Relaxed structures: WMo5C3

One point defect at a time was put into WMo5C3: C vacancy (next to 4 Mo and 2 W); Mo vacancy (site 4 of 5); W vacancy. The perfect cell has 36 atoms. Its lattice was held, and the atoms relaxed.

WMo5C3 (Cm), relaxed in r2SCAN:
{"group": "Cm", "cell": {"a": 15.862, "b": 3.054, "c": 4.641, "beta": 90.03}, "sites": [["C", "2a", 0.0001, 0, 0.4995], ["C", "2a", 0.167, 0.5, 0.5], ["C", "2a", 0.3328, 0, 0.5014], ["Mo", "2a", 0.0557, 0.5, 0.25], ["Mo", "2a", 0.1113, 0, 0.7501], ["Mo", "2a", 0.2222, 0, 0.2454], ["Mo", "2a", 0.3884, 0.5, 0.2502], ["Mo", "2a", 0.4447, 0, 0.7506], ["W", "2a", 0.2775, 0.5, 0.7528]]}

WMo5C3 (Cm), relaxed in PBEsol:
{"group": "Cm", "cell": {"a": 15.76, "b": 3.034, "c": 4.621, "beta": 90.01}, "sites": [["C", "2a", 0.0001, 0, 0.4994], ["C", "2a", 0.1669, 0.5, 0.4999], ["C", "2a", 0.3329, 0, 0.5007], ["Mo", "2a", 0.0556, 0.5, 0.2497], ["Mo", "2a", 0.1111, 0, 0.7503], ["Mo", "2a", 0.2222, 0, 0.2461], ["Mo", "2a", 0.3885, 0.5, 0.25], ["Mo", "2a", 0.4447, 0, 0.7506], ["W", "2a", 0.2776, 0.5, 0.7534]]}

A neutral C vacancy (next to 4 Mo and 2 W) in WMo5C3 (Cm), 36-atom cell, relaxed in r2SCAN:
35
Lattice="-0.0012 6.1072 4.6414 0.0012 6.1072 -4.6414 -7.931 -1.5268 0.002" pbc="T T T"
Mo -4.351 4.578 -3.493
Mo -7.043 6.098 -3.481
Mo -1.797 6.055 -3.482
C -5.26 3.062 -2.323
C -0.022 3.07 -2.318
C -5.261 6.094 -2.323
C -0.025 6.095 -2.319
C -7.924 7.623 -2.323
C -2.647 7.608 -2.315
Mo -6.169 1.537 -1.154
Mo -0.89 1.545 -1.169
W -3.492 3.121 -1.158
Mo -6.153 4.576 -1.167
Mo -0.947 4.582 -1.161
W -3.491 6.037 -1.163
Mo -6.165 7.629 -1.156
Mo -0.884 7.618 -1.165
W -3.522 9.16 -1.146
Mo -4.392 1.51 1.148
Mo -4.406 4.583 1.148
Mo -4.397 7.649 1.145
Mo -7.049 3.053 1.158
Mo -1.765 3.058 1.164
Mo -7.044 6.113 1.165
Mo -1.772 6.102 1.165
Mo -7.07 9.166 1.173
Mo -1.798 9.214 1.164
C -5.279 3.047 2.321
C -7.929 4.587 2.325
C -2.654 4.581 2.33
C -5.282 6.118 2.327
C -2.655 7.659 2.325
Mo -6.163 4.58 3.492
Mo -0.878 4.578 3.482
W -3.529 6.11 3.497

A neutral C vacancy (next to 4 Mo and 2 W) in WMo5C3 (Cm), 36-atom cell, relaxed in PBEsol:
35
Lattice="-0.0005 6.0687 4.6207 0.0005 6.0687 -4.6207 -7.8801 -1.5172 0.0008" pbc="T T T"
Mo -4.332 4.55 -3.48
Mo -1.78 6.025 -3.471
Mo -7 6.058 -3.467
C -5.227 3.045 -2.315
C -0.023 3.052 -2.308
C -5.228 6.054 -2.314
C -0.026 6.055 -2.308
C -7.873 7.575 -2.313
C -2.629 7.557 -2.308
Mo -6.13 1.529 -1.151
Mo -0.885 1.534 -1.16
Mo -6.116 4.547 -1.162
Mo -0.931 4.553 -1.152
W -3.472 6.005 -1.152
Mo -6.125 7.58 -1.153
Mo -0.88 7.57 -1.157
W -3.473 3.095 -1.148
W -3.5 9.1 -1.14
Mo -4.364 1.501 1.143
Mo -4.377 4.554 1.145
Mo -4.368 7.601 1.14
Mo -7.006 3.035 1.151
Mo -1.753 3.036 1.159
Mo -7.003 6.075 1.158
Mo -1.758 6.068 1.16
Mo -7.023 9.109 1.165
Mo -1.78 9.149 1.154
C -5.247 3.028 2.307
C -7.878 4.558 2.314
C -2.634 4.552 2.316
C -5.251 6.079 2.314
C -2.635 7.614 2.311
Mo -0.873 4.549 3.465
Mo -6.124 4.551 3.475
W -3.505 6.073 3.483

A neutral Mo vacancy (site 4 of 5) in WMo5C3 (Cm), 36-atom cell, relaxed in r2SCAN:
35
Lattice="-0.0012 6.1072 4.6414 0.0012 6.1072 -4.6414 -7.931 -1.5268 0.002" pbc="T T T"
Mo -1.759 6.092 -3.469
Mo -7.041 6.12 -3.448
C -2.678 4.582 -2.368
C -5.262 6.075 -2.354
C -5.263 3.084 -2.344
C -7.906 4.575 -2.325
C -2.673 7.637 -2.307
C -0.006 9.162 -2.307
Mo -0.885 1.542 -1.156
W -3.533 3.117 -1.189
Mo -6.122 4.593 -1.188
Mo -0.864 4.578 -1.155
W -3.536 6.047 -1.186
W -3.509 9.134 -1.16
Mo -6.167 1.505 -1.134
Mo -6.171 7.645 -1.145
Mo -0.884 7.622 -1.146
Mo -4.406 4.582 1.135
Mo -4.427 1.492 1.166
Mo -7.06 3.046 1.184
Mo -1.752 3.043 1.151
Mo -7.058 6.115 1.168
Mo -1.756 6.112 1.154
Mo -4.436 7.665 1.162
Mo -7.01 9.151 1.192
Mo -1.758 9.181 1.171
C -5.276 3.059 2.329
C -2.668 4.581 2.321
C -5.279 6.103 2.321
C -7.919 7.64 2.317
C -2.681 7.628 2.329
C -7.91 4.579 2.352
Mo -6.189 4.585 3.476
Mo -0.921 4.574 3.506
W -3.523 6.132 3.48

A neutral Mo vacancy (site 4 of 5) in WMo5C3 (Cm), 36-atom cell, relaxed in PBEsol:
35
Lattice="-0.0005 6.0687 4.6207 0.0005 6.0687 -4.6207 -7.8801 -1.5172 0.0008" pbc="T T T"
Mo -1.747 6.055 -3.453
Mo -6.996 6.082 -3.436
C -2.673 4.553 -2.37
C -5.225 6.025 -2.356
C -7.868 1.523 -2.312
C -5.225 3.077 -2.347
C -7.859 4.546 -2.314
C -2.651 7.588 -2.298
C -0.003 9.104 -2.296
Mo -0.88 1.531 -1.151
W -3.511 3.092 -1.178
Mo -6.088 4.562 -1.182
Mo -0.869 4.55 -1.153
W -3.514 6.014 -1.177
Mo -6.126 1.506 -1.136
Mo -6.127 7.588 -1.143
Mo -0.877 7.575 -1.142
W -3.487 9.079 -1.148
Mo -1.741 3.025 1.15
Mo -4.38 4.553 1.135
Mo -4.397 1.489 1.163
Mo -7.012 3.028 1.176
Mo -7.012 6.075 1.163
Mo -1.745 6.073 1.151
Mo -4.405 7.612 1.159
Mo -6.97 9.093 1.183
Mo -1.746 9.12 1.167
C -5.244 3.039 2.32
C -7.862 4.55 2.34
C -2.647 4.552 2.31
C -5.248 6.066 2.313
C -2.658 7.581 2.318
Mo -0.909 4.545 3.489
Mo -6.148 4.556 3.462
W -3.498 6.091 3.471

A neutral W vacancy in WMo5C3 (Cm), 36-atom cell, relaxed in r2SCAN:
35
Lattice="-0.0012 6.1072 4.6414 0.0012 6.1072 -4.6414 -7.931 -1.5268 0.002" pbc="T T T"
Mo -4.394 4.638 -3.457
Mo -7.061 6.11 -3.49
Mo -1.813 6.097 -3.446
C -5.261 3.056 -2.324
C -2.669 4.606 -2.278
C -5.268 6.105 -2.274
C -0.022 6.113 -2.318
C -2.67 7.606 -2.286
C -0.006 9.154 -2.321
Mo -0.862 1.538 -1.177
W -3.505 3.088 -1.165
Mo -6.175 4.598 -1.17
Mo -0.886 4.566 -1.191
Mo -6.174 7.614 -1.165
Mo -0.916 7.646 -1.192
W -3.496 9.129 -1.162
Mo -6.182 1.534 -1.147
Mo -1.767 3.077 1.131
Mo -7.002 6.118 1.134
Mo -1.763 9.146 1.14
Mo -4.398 1.464 1.188
Mo -7.037 3.034 1.16
Mo -4.425 4.531 1.161
Mo -1.721 6.104 1.183
Mo -4.435 7.686 1.156
Mo -7.043 9.173 1.151
C -5.255 3.055 2.325
C -2.658 4.584 2.323
C -5.262 6.107 2.314
C -0.01 6.109 2.291
C -7.92 7.633 2.304
C -2.66 7.63 2.317
Mo -6.182 4.581 3.494
Mo -0.865 4.569 3.477
W -3.532 6.108 3.489

A neutral W vacancy in WMo5C3 (Cm), 36-atom cell, relaxed in PBEsol:
35
Lattice="-0.0005 6.0687 4.6207 0.0005 6.0687 -4.6207 -7.8801 -1.5172 0.0008" pbc="T T T"
Mo -7.005 6.07 -3.473
Mo -4.367 4.603 -3.442
Mo -1.796 6.061 -3.435
C -5.232 3.037 -2.316
C -2.657 4.591 -2.259
C -5.219 6.067 -2.254
C -0.018 6.074 -2.31
C -2.658 7.544 -2.267
Mo -0.86 1.526 -1.172
W -3.485 3.063 -1.158
Mo -0.88 4.538 -1.184
Mo -6.137 4.567 -1.165
Mo -6.135 7.568 -1.162
Mo -0.905 7.597 -1.185
W -3.475 9.076 -1.155
Mo -6.143 1.523 -1.147
Mo -1.757 3.046 1.132
Mo -6.964 6.078 1.129
Mo -4.404 7.63 1.15
Mo -6.998 9.115 1.144
Mo -1.756 9.099 1.138
Mo -4.369 1.46 1.181
Mo -6.991 3.017 1.152
Mo -4.395 4.509 1.154
Mo -1.717 6.066 1.171
C -5.226 3.034 2.311
C -0.005 3.027 2.306
C -2.637 4.553 2.307
C -5.233 6.068 2.302
C -0.009 6.071 2.279
C -7.872 7.586 2.291
C -2.641 7.584 2.302
Mo -0.859 4.543 3.459
Mo -6.141 4.552 3.474
W -3.507 6.069 3.475
